Computed properties of ZrGeS3Te (P3m1)

ZrGeS3Te was derived from ZrSnS3Te (P3m1; itself made from SnS2 by substitution) by replacing Sn by Ge.

How was it computed?
r2SCAN+rVV10: meta-GGA DFT (our DFT code), gave the structure
rVV10: plane-wave DFT (our DFT code), relaxed for itself
LDA: plane-wave DFT (VASP), relaxed for itself

Computing times, on virtual CPUs of a shared AMD EPYC server
Method | k-points | One run
r2SCAN+rVV10 (our DFT code) | 11×11×3 | 54 s on 1 CPU
rVV10 (our DFT code) | 11×11×3 | 31 s on 1 CPU
LDA (VASP) | 11×11×3 | not given
r2SCAN (VASP) | 11×11×3 | not given
HSE06 (our DFT code) | 9×9×3 | 70 s on 4 CPUs
One run is the wall time to compute the 6-atom cell from scratch, at fixed geometry with those k-points, plus any analysis of its bands, orbitals and charges, which differs between methods.

The formation energy's elemental references include the S8 molecule. The density of states is a broadened average over interpolated bands, and can be 20% or more from the value at the Fermi level itself.

What does the calculation predict?
Property | r2SCAN+rVV10 | rVV10 | LDA
Formation energy (eV/atom) | −0.847 | −0.743 | −0.782
Volume per atom (Å³) | 23.16 | 23.74 | 21.49
Bulk modulus (GPa) | n/a | 35 | n/a
Density of states at E_F (states/eV per atom) | 0.18 | 0.22 | 0.23
Shear modulus (GPa) | n/a | 15 | n/a
Highest phonon at Γ (cm⁻¹) | 359 | 331 | n/a

It has no band gap in r2SCAN+rVV10, and the states at the Fermi level are mainly Zr d and S p. It has none in HSE06 either.

What is known of its stability?
At 0 K, r2SCAN+rVV10 finds no imaginary vibration at the zone centre.

Where are the atoms?
data_ZrGeS3Te
_symmetry_space_group_name_H-M 'P3m1'
_symmetry_Int_Tables_number 156
_cell_length_a 3.609
_cell_length_b 3.609
_cell_length_c 12.318
_cell_angle_alpha 90
_cell_angle_beta 90
_cell_angle_gamma 120
loop_
_atom_site_label
_atom_site_fract_x
_atom_site_fract_y
_atom_site_fract_z
S1 0.6667 0.3333 0.2404
S2 0.3333 0.6667 0.0241
S3 0.3333 0.6667 0.4876
Zr1 0.6667 0.3333 0.601
Ge1 0 0 0.1328
Te1 0 0 0.7642